Relaxed structures: Pd8Mn

In Pd8Mn, the spins of the Mn atoms were started parallel, alternating in sign from one plane of Mn to the next, or absent. Indices refer to the conventional cell of the ordered crystal (I4/mmm). On the cubic axes of the simpler crystal in which Mn and Pd aren't told apart, (001) is of the type {100}, (110) is of the type {100} and (101) is of the type {311}. The atoms, the lattice and the sizes of the moments relaxed in each state.

Pd8Mn (I4/mmm), spins ferromagnetic, relaxed in PBEsol:
{"group": "I4/mmm", "cell": {"a": 8.202, "c": 3.863}, "sites": [["Mn", "2a", 0, 0, 0], ["Pd", "8h", 0.1645, 0.1645, 0.5], ["Pd", "8i", 0, 0.3308, 0]]}

Pd8Mn (I4/mmm), spins alternating (001) planes, relaxed in PBEsol:
{"group": "I4/mmm", "cell": {"a": 8.187, "c": 3.873}, "sites": [["Mn", "2a", 0, 0, 0], ["Pd", "8h", 0.1644, 0.1644, 0.5], ["Pd", "8i", 0, 0.3307, 0]]}

Pd8Mn (started in I4/mmm), spins alternating (110) planes, relaxed in PBEsol:
{"group": "Fmmm", "cell": {"a": 3.855, "b": 11.605, "c": 11.611}, "sites": [["Mn", "4a", 0, 0, 0], ["Pd", "8h", 0, 0.1643, 0.5], ["Pd", "8i", 0, 0, 0.3357], ["Pd", "16m", 0, 0.1654, 0.1655]]}

Pd8Mn (started in I4/mmm), spins alternating (101) planes, relaxed in PBEsol:
{"group": "C2/m", "cell": {"a": 9.066, "b": 8.202, "c": 3.852, "beta": 115.02}, "sites": [["Mn", "2a", 0, 0, 0], ["Pd", "4g", 0, 0.3308, 0], ["Pd", "4i", 0.1692, 0.5, 0.6693], ["Pd", "8j", 0.1643, 0.1643, 0.6642]]}

Pd8Mn (I4/mmm), no spin, relaxed in PBEsol:
{"group": "I4/mmm", "cell": {"a": 8.164, "c": 3.813}, "sites": [["Mn", "2a", 0, 0, 0], ["Pd", "8h", 0.1618, 0.1618, 0.5], ["Pd", "8i", 0, 0.3284, 0]]}
